Relaxed structures: SrCl2

In SrCl2, a fraction x of the Sr atoms was replaced by Ba. Every composition used one cell of 12 atoms with 4 of these sites, and the atoms and the lattice relaxed.

SrCl2 (Fm-3m), relaxed in MS0 (VASP):
{"group": "Fm-3m", "cell": {"a": 7.027}, "sites": [["Cl", "8c", 0.25, 0.25, 0.25], ["Sr", "4a", 0, 0, 0]]}

BaSr3Cl8 (Pm-3m), relaxed in r2SCAN (VASP):
{"group": "Pm-3m", "cell": {"a": 7.084}, "sites": [["Ba", "1a", 0, 0, 0], ["Cl", "8g", 0.2551, 0.2551, 0.2551], ["Sr", "3c", 0, 0.5, 0.5]]}

BaSrCl4 (P4/mmm), relaxed in r2SCAN (VASP):
{"group": "P4/mmm", "cell": {"a": 5.059, "c": 7.197}, "sites": [["Ba", "1a", 0, 0, 0], ["Cl", "4i", 0, 0.5, 0.2603], ["Sr", "1d", 0.5, 0.5, 0.5]]}

BaSrCl4 (P4/mmm), relaxed in MS0 (VASP):
{"group": "P4/mmm", "cell": {"a": 5.078, "c": 7.223}, "sites": [["Ba", "1a", 0, 0, 0], ["Cl", "4i", 0, 0.5, 0.26], ["Sr", "1d", 0.5, 0.5, 0.5]]}

Ba3SrCl8 (Pm-3m), relaxed in r2SCAN (VASP):
{"group": "Pm-3m", "cell": {"a": 7.252}, "sites": [["Ba", "3d", 0, 0, 0.5], ["Cl", "8g", 0.2553, 0.2553, 0.2553], ["Sr", "1b", 0.5, 0.5, 0.5]]}

BaCl2 (Fm-3m), relaxed in MS0 (VASP):
{"group": "Fm-3m", "cell": {"a": 7.357}, "sites": [["Ba", "4a", 0, 0, 0], ["Cl", "8c", 0.25, 0.25, 0.25]]}
